Crystal record: WTiS4 (Cm)

WTiS4 was built from WMoS4 (Cm; itself made from WS2 by substitution) by replacing Mo by Ti.

Method
Structure relaxed by r2SCAN+D3(BJ) in the program VASP. Also run on that structure: the hybrid HSE06+D3(BJ) (VASP) and TASK (VASP). Relaxed separately: rev-vdW-DF2 (VASP).

Computing times, on virtual CPUs of a shared AMD EPYC server
Method | k-points | One run
r2SCAN+D3(BJ) (VASP) | 11×7×11 | not given
r2SCAN+D3(BJ) (GPAW) | 11×7×11 | 13 min on 8 CPUs
rev-vdW-DF2 (VASP) | 11×7×11 | not given
r2SCAN+rVV10 (VASP) | 11×7×11 | not given
TASK (VASP) | 11×7×11 | not given
HSE06+D3(BJ) (VASP) | 10×6×10 | not given
HSEsol (VASP) | 6×4×6 | not given
PBEsol+DMFT (w2dynamics) | 12×6×12 | not given
One run is the wall time to compute the 6-atom cell from scratch, at fixed geometry with those k-points, plus any analysis of its bands, orbitals and charges, which differs between methods. HSE06+D3(BJ) (VASP) takes its exact exchange from every second k-point along each axis. DMFT's k-points and times are for primitive cells, which can have fewer atoms, and one run covers its bands and all the iterations of its loop.

The formation energy's elemental references include the S8 molecule. HSE06+D3(BJ) tends to make a metal's bands too wide and its moments too large, so a GGA is often nearer to measurement. TASK is a meta-GGA for band gaps, whose exchange depends strongly on the kinetic energy density, with LDA correlation. The density of states is a broadened average over interpolated bands, and can be 20% or more from the value at the Fermi level itself.

Properties
Method | Formation energy (eV/atom) | Volume per atom (Å³) | Density of states at E_F (states/eV per atom)
r2SCAN+D3(BJ) | −1.127 | 18.36 | 0.46
HSE06+D3(BJ) | n/a | n/a | 0.23
rev-vdW-DF2 | −1.090 | 18.22 | 0.57
TASK | n/a | n/a | 0.38

It has no band gap in r2SCAN+D3(BJ), and the states at the Fermi level are mainly W d, Ti d and S p. It has none in HSE06+D3(BJ) either. The tight-binding model GFN1-xTB disagrees on the volume per atom, giving 16.69 Å³. Dynamical mean-field theory (PBEsol+DMFT in w2dynamics; U = 3.7 eV and J = 0.57 eV on Ti d; a static U of 3 eV on S p) describes the paramagnet at 600 K. Such results depend on U and J, and some true Mott insulators stay metals. The paramagnet is a Fermi liquid. It has a mass enhancement of 1.0 and no large unscreened d moment.

Structure
Monoclinic, Cm (No. 8), with a = 12.237 Å, b = 3.218 Å, c = 5.671 Å, β = 99.4°
S 2a (0.8700, 0, 0.286), 2a (0.1277, 0, 0.378), 2a (0.3746, 0, 0.792), 2a (0.6234, 0, 0.880)
Ti 2a (0.4990, 0, 0.484)
W 2a (0.9992, 0, 0.011)